Relaxed structures: Ag5NiSn2

Biaxial strain was applied to Ag5NiSn2 in the (100) plane. Positive strain is tensile. Indices refer to the conventional cell of the ordered crystal (Pm). The atoms and the rest of the lattice relaxed, so that the only stress is the imposed one.

Ag5NiSn2 (Pm), relaxed in PBEsol (VASP):
{"group": "Pm", "cell": {"a": 5.833, "b": 4.641, "c": 10.142, "beta": 90.67}, "sites": [["Ag", "1a", 0.2527, 0, 0.9266], ["Ag", "1a", 0.2607, 0, 0.4198], ["Ag", "1a", 0.5125, 0, 0.6586], ["Ag", "1a", 0.7378, 0, 0.9223], ["Ag", "1a", 0.7518, 0, 0.4129], ["Ag", "1b", 0.008, 0.5, 0.3431], ["Ag", "1b", 0.2499, 0.5, 0.0828], ["Ag", "1b", 0.7369, 0.5, 0.0822], ["Ag", "1b", 0.7558, 0.5, 0.5783], ["Ag", "1b", 0.9909, 0.5, 0.8338], ["Ni", "1a", 0.4959, 0, 0.1794], ["Ni", "1b", 0.2486, 0.5, 0.5876], ["Sn", "1a", 0.0257, 0, 0.659], ["Sn", "1a", 0.9952, 0, 0.1659], ["Sn", "1b", 0.4829, 0.5, 0.8195], ["Sn", "1b", 0.4947, 0.5, 0.3282]]}

Ag5NiSn2 (Pm), +1.2% biaxial strain in the (100) plane, relaxed in PBEsol (VASP):
{"group": "Pm", "cell": {"a": 5.751, "b": 4.697, "c": 10.264, "beta": 90.86}, "sites": [["Ag", "1a", 0.2509, 0, 0.9278], ["Ag", "1a", 0.2621, 0, 0.4211], ["Ag", "1a", 0.5157, 0, 0.6595], ["Ag", "1a", 0.7379, 0, 0.9234], ["Ag", "1a", 0.7534, 0, 0.4136], ["Ag", "1b", 0.0091, 0.5, 0.344], ["Ag", "1b", 0.2478, 0.5, 0.0811], ["Ag", "1b", 0.7383, 0.5, 0.0803], ["Ag", "1b", 0.7532, 0.5, 0.5764], ["Ag", "1b", 0.9886, 0.5, 0.8328], ["Ni", "1a", 0.4957, 0, 0.1803], ["Ni", "1b", 0.2467, 0.5, 0.5895], ["Sn", "1a", 0.0261, 0, 0.6596], ["Sn", "1a", 0.9957, 0, 0.1672], ["Sn", "1b", 0.482, 0.5, 0.8185], ["Sn", "1b", 0.4968, 0.5, 0.325]]}

Ag5NiSn2 (Pm), +2.4% biaxial strain in the (100) plane, relaxed in PBEsol (VASP):
{"group": "Pm", "cell": {"a": 5.681, "b": 4.753, "c": 10.386, "beta": 91.17}, "sites": [["Ag", "1a", 0.2496, 0, 0.9292], ["Ag", "1a", 0.2646, 0, 0.4218], ["Ag", "1a", 0.5191, 0, 0.6599], ["Ag", "1a", 0.7383, 0, 0.9239], ["Ag", "1a", 0.756, 0, 0.4139], ["Ag", "1b", 0.0114, 0.5, 0.3462], ["Ag", "1b", 0.2452, 0.5, 0.0798], ["Ag", "1b", 0.7384, 0.5, 0.0782], ["Ag", "1b", 0.7488, 0.5, 0.5746], ["Ag", "1b", 0.9863, 0.5, 0.8322], ["Ni", "1a", 0.4959, 0, 0.1808], ["Ni", "1b", 0.2431, 0.5, 0.5924], ["Sn", "1a", 0.027, 0, 0.6597], ["Sn", "1a", 0.9959, 0, 0.1682], ["Sn", "1b", 0.4807, 0.5, 0.8176], ["Sn", "1b", 0.4997, 0.5, 0.3216]]}

Ag5NiSn2 (Pm), +3.6% biaxial strain in the (100) plane, relaxed in PBEsol (VASP):
{"group": "Pm", "cell": {"a": 5.622, "b": 4.808, "c": 10.508, "beta": 91.6}, "sites": [["Ag", "1a", 0.2479, 0, 0.9311], ["Ag", "1a", 0.2686, 0, 0.4218], ["Ag", "1a", 0.5215, 0, 0.66], ["Ag", "1a", 0.738, 0, 0.9238], ["Ag", "1a", 0.7602, 0, 0.4142], ["Ag", "1b", 0.0162, 0.5, 0.3506], ["Ag", "1b", 0.2427, 0.5, 0.0788], ["Ag", "1b", 0.7382, 0.5, 0.0752], ["Ag", "1b", 0.7413, 0.5, 0.5728], ["Ag", "1b", 0.9835, 0.5, 0.832], ["Ni", "1a", 0.498, 0, 0.1807], ["Ni", "1b", 0.2369, 0.5, 0.5968], ["Sn", "1a", 0.0276, 0, 0.6593], ["Sn", "1a", 0.9958, 0, 0.1692], ["Sn", "1b", 0.4787, 0.5, 0.817], ["Sn", "1b", 0.5049, 0.5, 0.3168]]}

Ag5NiSn2 (Pm), +3.6% biaxial strain in the (100) plane, other dimensions held, relaxed in PBEsol (VASP):
{"group": "Pm", "cell": {"a": 5.832, "b": 4.808, "c": 10.507, "beta": 90.64}, "sites": [["Ag", "1a", 0.2498, 0, 0.9325], ["Ag", "1a", 0.2693, 0, 0.419], ["Ag", "1a", 0.5151, 0, 0.6575], ["Ag", "1a", 0.7358, 0, 0.921], ["Ag", "1a", 0.7587, 0, 0.4143], ["Ag", "1b", 0.0212, 0.5, 0.3519], ["Ag", "1b", 0.2399, 0.5, 0.0826], ["Ag", "1b", 0.7325, 0.5, 0.073], ["Ag", "1b", 0.7453, 0.5, 0.574], ["Ag", "1b", 0.9876, 0.5, 0.8334], ["Ni", "1a", 0.5086, 0, 0.1814], ["Ni", "1b", 0.2367, 0.5, 0.5998], ["Sn", "1a", 0.0259, 0, 0.6577], ["Sn", "1a", 0.9873, 0, 0.1674], ["Sn", "1b", 0.4795, 0.5, 0.8171], ["Sn", "1b", 0.5068, 0.5, 0.3175]]}
